Relaxed structures: Si4Ge3C

In Si4Ge3C, one Si atom in 16 was replaced by Mg or Al. All runs used one cell of 32 atoms, in which the atoms and the lattice relaxed.

Mg substituting for Si in Si4Ge3C (P-43m), 1 in 16, relaxed in PBE (GPAW):
{"group": "R3m", "cell": {"a": 14.858, "c": 9.424}, "sites": [["C", "3a", 0, 0, 0.5434], ["C", "9b", 0.1671, 0.3342, 0.8295], ["Ge", "9b", 0.0821, 0.1641, 0.1482], ["Ge", "9b", 0.1707, 0.0854, 0.8357], ["Ge", "18c", 0.0853, 0.4179, 0.1627], ["Mg", "3a", 0, 0, 0.315], ["Si", "9b", 0.0007, 0.5004, 0.2811], ["Si", "9b", 0.0939, 0.1879, 0.9005], ["Si", "9b", 0.1483, 0.0741, 0.5856], ["Si", "18c", 0.0949, 0.4093, 0.904]]}
